Computed properties of CsLaSn2O6 (P4/mmm)

The starting structure is that of BaTiO3 (Pm-3m), with Ti replaced by Sn and Ba replaced by equal parts of Cs and La in one ordered arrangement.

We optimised the atoms and lattice with plane-wave r2SCAN in VASP, keeping the symmetry. We then ran the hybrid PBE0@PBE (GPAW) on the result. For comparison we relaxed it with PBEsol (VASP) and the machine-learned potential SevenNet-0.

Computing times, on virtual CPUs of a shared Intel Xeon server
Method | k-points | One run
r2SCAN (VASP) | 7×7×3 | not given
r2SCAN (GPAW) | 7×7×3 | 11 min on 8 CPUs
PBEsol (VASP) | 7×7×3 | not given
r2SCAN+rVV10 (VASP) | 7×7×3 | not given
PBE0@PBE (GPAW) | 4×4×2 | 3.3 min on 4 CPUs
SevenNet-0 | n/a | under 1 s on 1 CPU
One run is the wall time to compute the 10-atom cell from scratch, at fixed geometry with those k-points, plus any analysis of its bands, orbitals and charges, which differs between methods.

A machine-learned potential finds that this structure, once disturbed, distorts and gains at least 6 meV per atom.

The crystal is tetragonal, P4/mmm (No. 123), with a = 4.123 Å, c = 8.222 Å. Its sites are O 1a (0, 0, 0), 4i (0, 1/2, 0.212), 1b (0, 0, 1/2); Sn 2g (0, 0, 0.250); Cs 1d (1/2, 1/2, 1/2); La 1c (1/2, 1/2, 0).

At 0 K, PBEsol finds it unstable, with imaginary vibration at the zone centre (down to 33i cm⁻¹).

Band gap (eV): r2SCAN gives 1.72, PBE0@PBE gives 3.33, PBEsol gives 1.04
Formation energy (eV/atom): r2SCAN gives −2.326, PBEsol gives −2.180, SevenNet-0 gives −2.048
Volume per atom (Å³): r2SCAN gives 13.98, PBEsol gives 13.88, SevenNet-0 gives 14.35
Bulk modulus (GPa): SevenNet-0 gives 138
Harmonic-mean electron mass (m_e): r2SCAN gives 0.212, PBEsol gives 0.181
Highest TO phonon at Γ (cm⁻¹): PBEsol gives 698, SevenNet-0 gives 607

In r2SCAN the gap is indirect; the valence edge is mainly O p; the conduction edge is mainly Sn s and O s.